Relaxed structures: BiSbSTe2

In BiSbSTe2, every Bi atom was replaced by Sc, As or In. Each began in the structure of BiSbSTe2, and the atoms and the lattice relaxed within its symmetry.

BiSbSTe2 (R3m), relaxed in optB88-vdW (CP2K):
{"group": "R3m", "cell": {"a": 4.298, "c": 30.455}, "sites": [["Bi", "3a", 0, 0, 0.3901], ["S", "3a", 0, 0, 0.9985], ["Sb", "3a", 0, 0, 0.6094], ["Te", "3a", 0, 0, 0.2185], ["Te", "3a", 0, 0, 0.7835]]}

ScSbSTe2 (R3m), relaxed in PBE+D3(BJ) (VASP):
{"group": "R3m", "cell": {"a": 3.997, "c": 28.71}, "sites": [["S", "3a", 0, 0, 0.0099], ["Sb", "3a", 0, 0, 0.6063], ["Sc", "3a", 0, 0, 0.39], ["Te", "3a", 0, 0, 0.2107], ["Te", "3a", 0, 0, 0.7831]]}

ScSbSTe2 (R3m), relaxed in optB88-vdW (CP2K):
{"group": "R3m", "cell": {"a": 4.089, "c": 29.548}, "sites": [["S", "3a", 0, 0, 0.0114], ["Sb", "3a", 0, 0, 0.6065], ["Sc", "3a", 0, 0, 0.3897], ["Te", "3a", 0, 0, 0.2124], ["Te", "3a", 0, 0, 0.78]]}

AsSbSTe2 (R3m), relaxed in PBE+D3(BJ) (VASP):
{"group": "R3m", "cell": {"a": 4.016, "c": 28.423}, "sites": [["As", "3a", 0, 0, 0.3905], ["S", "3a", 0, 0, 0.0037], ["Sb", "3a", 0, 0, 0.6121], ["Te", "3a", 0, 0, 0.2143], ["Te", "3a", 0, 0, 0.7794]]}

AsSbSTe2 (R3m), relaxed in optB88-vdW (CP2K):
{"group": "R3m", "cell": {"a": 4.119, "c": 29.857}, "sites": [["As", "3a", 0, 0, 0.6104], ["S", "3a", 0, 0, 0.9961], ["Sb", "3a", 0, 0, 0.3876], ["Te", "3a", 0, 0, 0.2235], ["Te", "3a", 0, 0, 0.7824]]}

InSbSTe2 (R3m), relaxed in PBE+D3(BJ) (VASP):
{"group": "R3m", "cell": {"a": 4.127, "c": 28.41}, "sites": [["In", "3a", 0, 0, 0.3917], ["S", "3a", 0, 0, 0.0027], ["Sb", "3a", 0, 0, 0.6099], ["Te", "3a", 0, 0, 0.2148], ["Te", "3a", 0, 0, 0.7809]]}

InSbSTe2 (R3m), relaxed in r2SCAN+rVV10 (VASP):
{"group": "R3m", "cell": {"a": 4.138, "c": 29.44}, "sites": [["In", "3a", 0, 0, 0.6094], ["S", "3a", 0, 0, 0.9974], ["Sb", "3a", 0, 0, 0.3887], ["Te", "3a", 0, 0, 0.2234], ["Te", "3a", 0, 0, 0.7812]]}

InSbSTe2 (R3m), relaxed in optB88-vdW (CP2K):
{"group": "R3m", "cell": {"a": 4.22, "c": 29.657}, "sites": [["In", "3a", 0, 0, 0.6088], ["S", "3a", 0, 0, 0.9964], ["Sb", "3a", 0, 0, 0.3898], ["Te", "3a", 0, 0, 0.2221], ["Te", "3a", 0, 0, 0.7828]]}

InSbSTe2 (R3m), held on the lattice of BiSbSTe2, relaxed in PBE+D3(BJ) (VASP):
{"group": "R3m", "cell": {"a": 4.193, "c": 29.154}, "sites": [["In", "3a", 0, 0, 0.3908], ["S", "3a", 0, 0, 0.0019], ["Sb", "3a", 0, 0, 0.6115], ["Te", "3a", 0, 0, 0.2185], ["Te", "3a", 0, 0, 0.7773]]}

InSbSTe2 (R3m), held on the lattice of BiSbSTe2, relaxed in optB88-vdW (CP2K):
{"group": "R3m", "cell": {"a": 4.298, "c": 30.434}, "sites": [["In", "3a", 0, 0, 0.3901], ["S", "3a", 0, 0, 0.0029], ["Sb", "3a", 0, 0, 0.6119], ["Te", "3a", 0, 0, 0.221], ["Te", "3a", 0, 0, 0.7741]]}
